KMgLaMoO6 (F-43m)

This crystal was modelled from KMgLaWO6 (F-43m) by replacing W by Mo.

Structure relaxed by PBE in the program VASP. Also run on that structure: the hybrid PBE0@PBE (GPAW). Relaxed separately: the machine-learned potential PET-OMAD-S+D3(BJ) and r2SCAN (VASP).

Computing times, on virtual CPUs of a shared server
Method | k-points | One run
PBE (VASP) | 6×6×6 | not given
r2SCAN (VASP) | 6×6×6 | not given
PBE0@PBE (GPAW) | 3×3×3 | 2.6 min on 2 CPUs
PET-OMAD-S+D3(BJ) | n/a | under 1 s on 1 CPU
One run is the wall time to compute the 10-atom cell from scratch, at fixed geometry with those k-points, plus any analysis of its bands, orbitals and charges, which differs between methods.

A machine-learned potential finds that this structure, once disturbed, distorts and gains at least 30 meV per atom.

Band gap (eV): PBE gives 1.95, PBE0@PBE gives 4.51, r2SCAN gives 2.32
Formation energy (eV/atom): PBE gives −2.518
Volume per atom (Å³): PBE gives 12.54, PET-OMAD-S+D3(BJ) gives 12.06, r2SCAN gives 12.23
Harmonic-mean electron mass (m_e): PBE gives 1.050
Highest TO phonon at Γ (cm⁻¹): PBE gives 809, PET-OMAD-S+D3(BJ) gives 841

In PBE the gap is nearly direct; the valence edge is mainly O p; the conduction edge is mainly Mo d.

At 0 K, PBE finds it unstable, with imaginary vibration at the zone centre (down to 190i cm⁻¹).

The crystal is cubic (F-43m). Its primitive cell in POSCAR format:
KMgLaMoO6
1.0
0 3.9728 3.9728
3.9728 0 3.9728
3.9728 3.9728 0
O Mg K La Mo
6 1 1 1 1
Direct
0.7418 0.2582 0.2582
0.2582 0.7418 0.7418
0.2582 0.7418 0.2582
0.7418 0.2582 0.7418
0.2582 0.2582 0.7418
0.7418 0.7418 0.2582
0 0 0
0.25 0.25 0.25
0.75 0.75 0.75
0.5 0.5 0.5

Mg has 6 O at 2.05 Å; Mo has 6 O at 1.92 Å.